Relaxed structures: Bi2FeAlO6

A uniaxial stress strained Bi2FeAlO6 along [1-100]. Positive strain is tensile. The atoms and the rest of the lattice relaxed, so that the only stress is the imposed one.

Bi2FeAlO6 (R3), -1.2% uniaxial strain along [1-100], spin-polarized, not the ground state, relaxed in PBE (GPAW):
10
Lattice="-1.5554 -4.6171 -2.7848 3.1938 -4.6534 0.0129 -1.5524 -4.6306 2.8056" pbc="T T T"
O 0.003 -6.252 -2.424
O -0.986 -8.661 -1.118
O 1.52 -8.655 -0.327
Al 0.072 -9.966 0.022
Bi -3.094 -9.251 0.022
Bi 0.059 -6.889 0.034
Fe 0.04 -3.115 0.021
O 2.105 -6.293 1.224
O -2.028 -6.232 1.256
O -0.398 -8.629 1.468

Bi2FeAlO6 (R3), +1.2% uniaxial strain along [1-100], spin-polarized, not the ground state, relaxed in PBE (GPAW):
10
Lattice="-1.6689 -4.6461 -2.7613 3.1963 -4.5933 -0.0049 -1.6648 -4.6374 2.7443" pbc="T T T"
O -0.065 -6.246 -2.41
O -1.111 -8.615 -1.113
O 1.428 -8.623 -0.341
Al -0.112 -9.951 -0.01
Bi -0.099 -6.88 -0.03
Bi 3.175 -4.602 -0.002
Fe -0.063 -3.117 -0.017
O -2.16 -6.286 1.201
O 2.096 -6.205 1.166
O -0.532 -8.651 1.449

Bi2FeAlO6 (R3), +2.4% uniaxial strain along [1-100], spin-polarized, not the ground state, relaxed in PBE (GPAW) (doubtful):
10
Lattice="-1.796 -4.7207 -2.7496 3.1357 -4.5554 -0.0033 -1.7763 -4.7027 2.7073" pbc="T T T"
O -0.164 -6.266 -2.409
O -1.263 -8.662 -1.123
O 1.287 -8.67 -0.334
Bi -0.318 -6.944 -0.069
Al -0.351 -10.026 -0.015
Bi 3.08 -4.582 0.007
Fe -0.195 -3.159 -0.039
O -2.314 -6.396 1.176
O 2.06 -6.175 1.162
O -0.72 -8.73 1.427

Bi2FeAlO6 (R3), +2.4% uniaxial strain along [1-100], other dimensions held, spin-polarized, not the ground state, relaxed in PBE (GPAW):
10
Lattice="-1.6402 -4.625 -2.7744 3.2804 -4.625 0 -1.6402 -4.625 2.7744" pbc="T T T"
O -0.019 -6.232 -2.421
O -1.04 -8.608 -1.117
O 1.515 -8.612 -0.325
Al -0.01 -9.954 0.004
Bi 0 -6.895 -0.008
Fe -0.015 -3.128 -0.01
Bi -0.006 -0.03 -0.004
O -2.137 -6.252 1.225
O 2.168 -6.227 1.188
O -0.457 -8.634 1.468
